Relaxed structures: NaZn2AlS4

In NaZn2AlS4, every Na atom was replaced by Li, K, Rb or Ag. Each began in the structure of NaZn2AlS4, and the atoms and the lattice relaxed within its symmetry.

LiZn2AlS4 (I-42m), relaxed in PBEsol:
{"group": "I-42m", "cell": {"a": 5.422, "c": 10.486}, "sites": [["Al", "2b", 0, 0, 0.5], ["Li", "2a", 0, 0, 0], ["S", "8i", 0.2407, 0.2407, 0.6243], ["Zn", "4d", 0, 0.5, 0.25]]}

KZn2AlS4 (I-42m), relaxed in PBEsol:
{"group": "I-42m", "cell": {"a": 6.094, "c": 9.403}, "sites": [["Al", "2b", 0, 0, 0.5], ["K", "2a", 0, 0, 0], ["S", "8i", 0.2055, 0.2055, 0.6467], ["Zn", "4d", 0, 0.5, 0.25]]}

RbZn2AlS4 (I-42m), relaxed in PBEsol:
{"group": "I-42m", "cell": {"a": 6.23, "c": 9.143}, "sites": [["Al", "2b", 0, 0, 0.5], ["Rb", "2a", 0, 0, 0], ["S", "8i", 0.1991, 0.1991, 0.6538], ["Zn", "4d", 0, 0.5, 0.25]]}

AgZn2AlS4 (I-42m), held on the lattice of NaZn2AlS4, relaxed in r2SCAN:
{"group": "I-42m", "cell": {"a": 5.709, "c": 10.341}, "sites": [["Ag", "2a", 0, 0, 0], ["Al", "2b", 0, 0, 0.5], ["S", "8i", 0.2279, 0.2279, 0.629], ["Zn", "4d", 0, 0.5, 0.25]]}

AgZn2AlS4 (I-42m), held on the lattice of NaZn2AlS4, relaxed in PBEsol:
{"group": "I-42m", "cell": {"a": 5.679, "c": 10.327}, "sites": [["Ag", "2a", 0, 0, 0], ["Al", "2b", 0, 0, 0.5], ["S", "8i", 0.2313, 0.2313, 0.6285], ["Zn", "4d", 0, 0.5, 0.25]]}
